Cubic TiTaMoRh from first principles

The starting structure is a calculated one from the Alexandria database (agm001294090).

How was it computed?
The geometry is from r2SCAN (our DFT code, 500 eV cutoff) under symmetry constraints. Values from PBEsol (our DFT code) follow a separate relaxation.

Computing times, on virtual CPUs of a shared AMD EPYC server
Method | k-points | One run
r2SCAN (our DFT code) | 11×11×11 | 33 s on 1 CPU
PBEsol (our DFT code) | 11×11×11 | 21 s on 1 CPU
MVS (VASP) | 11×11×11 | not given
rSCAN (GPAW) | 11×11×11 | not given
HSE06 (our DFT code) | 9×9×9 | 41 s on 4 CPUs
HSEsol (our DFT code) | 9×9×9 | 40 s on 4 CPUs
One run is the wall time to compute the 4-atom cell from scratch, at fixed geometry with those k-points, plus any analysis of its bands, orbitals and charges, which differs between methods.

The plasma energy is the unscreened one, from the bands' slopes on the Fermi surface, which was sampled on a fine grid of its own, and not on the k-mesh. It is not the plasmon's energy, which is shifted by transitions between bands. Among metals that have been measured, Drude fits to optical data mostly come within 10% of such values for simple and noble metals. They are up to about 40% lower for transition metals and their compounds, and lower still for strongly correlated ones. Spin-orbit coupling can matter with Ta: in tests on metals with 5d elements, it lowered the plasma energy by 5% typically and 17% at most. The resistivity is only the part that phonons cause in a perfect, ordered crystal, by the Boltzmann equation with harmonic phonons and no thermal expansion. ABINIT's is scaled to our DFT code's PBEsol plasma energy. In tests, half of 74 compounds measured 1.1 to 2 times r2SCAN's value, or 1.2 to 2.1 times PBEsol's, in part from their defects. A quarter measured more, carbides often several times as much, and a few about a third less than was computed. Spin-orbit coupling is left out, and can matter with Ta: in tests with Ta, W, Re, Ir and Pt, leaving it out put the resistivity 4 to 36% low.

What does the calculation predict?
Property | r2SCAN | PBEsol
Formation energy (eV/atom) | −0.505 | −0.470
Volume per atom (Å³) | 15.62 | 15.32
Resistivity from phonons at 300 K (mean over directions), in μΩ cm | 11.8 | 13.1
Drude plasma energy (mean over directions), in eV | 3.86 | 4.03

It has no band gap in r2SCAN, and the states at the Fermi level are mainly Ti d, Ta d and Rh d. It has none in HSE06 or HSEsol either. In ABINIT, PBEsol gives a resistivity from phonons at 300 K (mean over directions) of 14.3 μΩ cm (while in our DFT code it gives 13.1 μΩ cm).

What is known of its stability?
At 0 K, r2SCAN finds no imaginary vibration in a supercell of 256 atoms.

Where are the atoms?
The crystal is cubic (F-43m). Its primitive cell in POSCAR format:
TiTaMoRh
1.0
0 3.1494 3.1494
3.1494 0 3.1494
3.1494 3.1494 0
Ti Mo Rh Ta
1 1 1 1
Direct
0 0 0
0.75 0.75 0.75
0.25 0.25 0.25
0.5 0.5 0.5